Relaxed structures: InBr

In a sheet of InBr, every Br atom was replaced by Cl or I. Each began in the structure of InBr, and the atoms and the in-plane lattice relaxed within its symmetry.

A sheet of InBr, relaxed in PBE (GPAW):
4
Lattice="4.6571 0 0 0 4.6571 0 0 0 16.5133" pbc="T T F"
In 1.164 2.329 6.546
Br 3.493 0 6.944
Br 1.164 2.329 9.569
In 3.493 0 9.967

A sheet of InBr, relaxed in r2SCAN (GPAW):
4
Lattice="4.5596 0 0 0 4.5596 0 0 0 16.5133" pbc="T T F"
In 1.14 2.28 6.475
Br 3.42 0 7.083
Br 1.14 2.28 9.43
In 3.42 0 10.038

A sheet of InBr, relaxed in LDA (SIESTA):
4
Lattice="4.4 0 0 0 4.4 0 0 0 16.5133" pbc="T T F"
In 1.1 2.2 6.477
Br 3.3 0 7.069
Br 1.1 2.2 9.444
In 3.3 0 10.036

A sheet of InCl, relaxed in PBE (GPAW):
4
Lattice="4.4332 0 0 0 4.4332 0 0 0 16.4024" pbc="T T F"
In 1.108 2.217 6.501
Cl 3.325 0 7.049
Cl 1.108 2.217 9.354
In 3.325 0 9.901

A sheet of InCl, relaxed in LDA (SIESTA):
4
Lattice="4.1682 0 0 0 4.1682 0 0 0 16.4024" pbc="T T F"
In 1.042 2.084 6.432
Cl 3.126 0 7.154
Cl 1.042 2.084 9.248
In 3.126 0 9.971

A sheet of InI, relaxed in PBE (GPAW):
4
Lattice="4.9395 0 0 0 4.9395 0 0 0 16.8345" pbc="T T F"
In 1.235 2.47 6.695
I 3.705 0 6.899
I 1.235 2.47 9.935
In 3.705 0 10.139

A sheet of InI, relaxed in LDA (SIESTA):
4
Lattice="4.7098 0 0 0 4.7098 0 0 0 16.8345" pbc="T T F"
In 1.177 2.355 6.648
I 3.532 0 7.025
I 1.177 2.355 9.81
In 3.532 0 10.186

A sheet of InCl, held on the lattice of InBr, relaxed in PBE (GPAW):
4
Lattice="4.6574 0 0 0 4.6574 0 0 0 16.5133" pbc="T T F"
In 1.164 2.329 6.661
Cl 3.493 0 7.061
Cl 1.164 2.329 9.452
In 3.493 0 9.853

A sheet of InCl, held on the lattice of InBr, relaxed in LDA (SIESTA):
4
Lattice="4.4003 0 0 0 4.4003 0 0 0 16.5133" pbc="T T F"
In 1.1 2.2 6.636
Cl 3.3 0 7.101
Cl 1.1 2.2 9.412
In 3.3 0 9.877
